Relaxed structures: TiCo3

In TiCo3, one Ti atom in 8 was replaced by Mn, Nb or Ta. All runs used one cell of 32 atoms, in which the atoms and the lattice relaxed.

Mn substituting for Ti in TiCo3 (Pm-3m), 1 in 8, spin-polarized, relaxed in r2SCAN (doubtful):
{"group": "Pm-3m", "cell": {"a": 7.189}, "sites": [["Co", "12i", 0, 0.2495, 0.2495], ["Co", "12j", 0.25, 0.25, 0.5], ["Mn", "1a", 0, 0, 0], ["Ti", "1b", 0.5, 0.5, 0.5], ["Ti", "3c", 0, 0.5, 0.5], ["Ti", "3d", 0, 0, 0.5]]}

Mn substituting for Ti in TiCo3 (Pm-3m), 1 in 8, spin-polarized, relaxed in PBEsol:
{"group": "Pm-3m", "cell": {"a": 7.024}, "sites": [["Co", "12i", 0, 0.2432, 0.2432], ["Co", "12j", 0.249, 0.249, 0.5], ["Mn", "1a", 0, 0, 0], ["Ti", "1b", 0.5, 0.5, 0.5], ["Ti", "3c", 0, 0.5, 0.5], ["Ti", "3d", 0, 0, 0.5]]}

Nb substituting for Ti in TiCo3 (Pm-3m), 1 in 8, spin-polarized, relaxed in r2SCAN (doubtful):
{"group": "Pm-3m", "cell": {"a": 7.185}, "sites": [["Co", "12i", 0, 0.2524, 0.2524], ["Co", "12j", 0.2504, 0.2504, 0.5], ["Nb", "1a", 0, 0, 0], ["Ti", "1b", 0.5, 0.5, 0.5], ["Ti", "3c", 0, 0.5, 0.5], ["Ti", "3d", 0, 0, 0.5]]}

Nb substituting for Ti in TiCo3 (Pm-3m), 1 in 8, spin-polarized, relaxed in PBEsol:
{"group": "Pm-3m", "cell": {"a": 7.07}, "sites": [["Co", "12i", 0, 0.2521, 0.2521], ["Co", "12j", 0.2503, 0.2503, 0.5], ["Nb", "1a", 0, 0, 0], ["Ti", "1b", 0.5, 0.5, 0.5], ["Ti", "3c", 0, 0.5, 0.5], ["Ti", "3d", 0, 0, 0.5]]}

Ta substituting for Ti in TiCo3 (Pm-3m), 1 in 8, spin-polarized, relaxed in r2SCAN (doubtful):
{"group": "Pm-3m", "cell": {"a": 7.184}, "sites": [["Co", "12i", 0, 0.2523, 0.2523], ["Co", "12j", 0.2504, 0.2504, 0.5], ["Ta", "1a", 0, 0, 0], ["Ti", "1b", 0.5, 0.5, 0.5], ["Ti", "3c", 0, 0.5, 0.5], ["Ti", "3d", 0, 0, 0.5]]}

Ta substituting for Ti in TiCo3 (Pm-3m), 1 in 8, spin-polarized, relaxed in PBEsol:
{"group": "Pm-3m", "cell": {"a": 7.071}, "sites": [["Co", "12i", 0, 0.2521, 0.2521], ["Co", "12j", 0.2503, 0.2503, 0.5], ["Ta", "1a", 0, 0, 0], ["Ti", "1b", 0.5, 0.5, 0.5], ["Ti", "3c", 0, 0.5, 0.5], ["Ti", "3d", 0, 0, 0.5]]}
